Crystal record: CdPbAsSb (Cc)

This crystal was derived from CdSnAsSb (Cc) by replacing Sn by Pb.

r2SCAN: meta-GGA DFT (our DFT code), gave the structure
PBEsol: plane-wave DFT (our DFT code), relaxed for itself
SevenNet-0: machine-learned potential, relaxed for itself
rVV10: plane-wave DFT (VASP), relaxed for itself

Computing times, on virtual CPUs of a shared AMD EPYC server
Method | k-points | One run
r2SCAN (our DFT code) | 7×7×7 | 3.6 min on 6 CPUs
PBEsol (our DFT code) | 7×7×7 | 3.8 min on 1 CPU
rVV10 (VASP) | 7×7×7 | not given
r2SCAN+rVV10 (VASP) | 7×7×7 | not given
TM (VASP) | 7×7×7 | not given
HSE06 (VASP) | 6×6×6 | not given
SevenNet-0 | n/a | under 1 s on 1 CPU
One run is the wall time to compute the 8-atom cell from scratch, at fixed geometry with those k-points, plus any analysis of its bands, orbitals and charges, which differs between methods. HSE06 (VASP) takes its exact exchange from every second k-point along each axis.

The density of states is a broadened average over interpolated bands, and can be 20% or more from the value at the Fermi level itself.

The crystal is monoclinic (Cc). Its primitive cell in POSCAR format:
CdPbAsSb
1.0
4.5496 -4.5507 0.0045
4.5496 4.5507 0.0045
-4.4948 0 6.4033
As Cd Pb Sb
2 2 2 2
Direct
0.7709 0.5139 0.2492
0.5139 0.7709 0.7492
0.8591 0.1386 0.9995
0.1386 0.8591 0.4995
0.6397 0.4062 0.5005
0.4062 0.6397 0.0005
0.0153 0.2491 0.7508
0.2491 0.0153 0.2508

At 0 K, r2SCAN finds no imaginary vibration at the zone centre.

Property | Method and value
Formation energy (eV/atom) | r2SCAN gives −0.034, PBEsol gives 0.100, SevenNet-0 gives 0.029, rVV10 gives 0.078
Volume per atom (Å³) | r2SCAN gives 33.17, PBEsol gives 32.48, SevenNet-0 gives 34.80, rVV10 gives 35.08
Bulk modulus (GPa) | SevenNet-0 gives 32
Density of states at E_F (states/eV per atom) | r2SCAN gives 0.06, PBEsol gives 0.11, rVV10 gives 0.15
Highest phonon at Γ (cm⁻¹) | r2SCAN gives 193, PBEsol gives 196, SevenNet-0 gives 182

It has no band gap in r2SCAN, and the states at the Fermi level are mainly Sb p and As p.